Relaxed structures: CdMgTe2

In strained CdMgTe2, one Te atom in 18 (next to 3 Cd and 1 Mg) was replaced by P, Sb or I. All runs used one cell of 36 atoms, in which the atoms and the lattice normal to the strained plane relaxed.

CdMgTe2 (P3m1), under +1.6% of biaxial strain in the (0001) plane, relaxed in PBEsol (VASP):
{"group": "P3m1", "cell": {"a": 4.649, "c": 7.361}, "sites": [["Cd", "1b", "1/3", "2/3", 0.0013], ["Mg", "1c", "2/3", "1/3", 0.5057], ["Te", "1b", "1/3", "2/3", 0.6179], ["Te", "1c", "2/3", "1/3", 0.1251]]}

P substituting for Te (next to 3 Cd and 1 Mg) in CdMgTe2 (P3m1), under +1.6% of biaxial strain in the (0001) plane, 1 in 18, relaxed in PBEsol (VASP):
{"group": "R3m", "cell": {"a": 13.946, "c": 21.823}, "sites": [["Cd", "9b", 0.1969, 0.0985, 0.5602], ["Cd", "9b", 0.2214, 0.4428, 0.8895], ["Cd", "9b", 0.2218, 0.4437, 0.5567], ["Mg", "3a", 0, 0, 0.0589], ["Mg", "3a", 0, 0, 0.3911], ["Mg", "3a", 0, 0, 0.7137], ["Mg", "18c", 0.0009, 0.3324, 0.3911], ["P", "3a", 0, 0, 0.5985], ["Te", "3a", 0, 0, 0.2627], ["Te", "3a", 0, 0, 0.9306], ["Te", "9b", 0.2195, 0.1097, 0.7606], ["Te", "9b", 0.2214, 0.1107, 0.4298], ["Te", "9b", 0.2217, 0.4434, 0.7605], ["Te", "18c", 0.0045, 0.336, 0.2626]]}

Sb substituting for Te (next to 3 Cd and 1 Mg) in CdMgTe2 (P3m1), under +1.6% of biaxial strain in the (0001) plane, 1 in 18, spin-polarized, relaxed in PBEsol (VASP):
{"group": "R3m", "cell": {"a": 13.946, "c": 22.091}, "sites": [["Cd", "9b", 0.214, 0.107, 0.5553], ["Cd", "9b", 0.2215, 0.443, 0.5575], ["Cd", "9b", 0.2221, 0.4442, 0.8888], ["Mg", "3a", 0, 0, 0.0574], ["Mg", "3a", 0, 0, 0.3907], ["Mg", "3a", 0, 0, 0.7268], ["Mg", "18c", 0.0007, 0.3336, 0.3904], ["Sb", "3a", 0, 0, 0.6006], ["Te", "3a", 0, 0, 0.2633], ["Te", "3a", 0, 0, 0.9305], ["Te", "9b", 0.2217, 0.4434, 0.4297], ["Te", "9b", 0.2219, 0.4438, 0.0938], ["Te", "9b", 0.2221, 0.4442, 0.761], ["Te", "18c", 0.0016, 0.3334, 0.2633]]}

I substituting for Te (next to 3 Cd and 1 Mg) in CdMgTe2 (P3m1), under +1.6% of biaxial strain in the (0001) plane, 1 in 18, relaxed in PBEsol (VASP):
{"group": "R3m", "cell": {"a": 13.946, "c": 22.164}, "sites": [["Cd", "9b", 0.2125, 0.4251, 0.2212], ["Cd", "9b", 0.2202, 0.1101, 0.8875], ["Cd", "9b", 0.2217, 0.1109, 0.2234], ["I", "3a", 0, 0, 0.5973], ["Mg", "3a", 0, 0, 0.0567], ["Mg", "3a", 0, 0, 0.3906], ["Mg", "3a", 0, 0, 0.7285], ["Mg", "18c", 0, 0.3317, 0.0579], ["Te", "3a", 0, 0, 0.2644], ["Te", "3a", 0, 0, 0.9297], ["Te", "9b", 0.2211, 0.1105, 0.0958], ["Te", "9b", 0.2216, 0.1108, 0.4283], ["Te", "9b", 0.2217, 0.4433, 0.4267], ["Te", "18c", 0.0007, 0.3303, 0.9312]]}
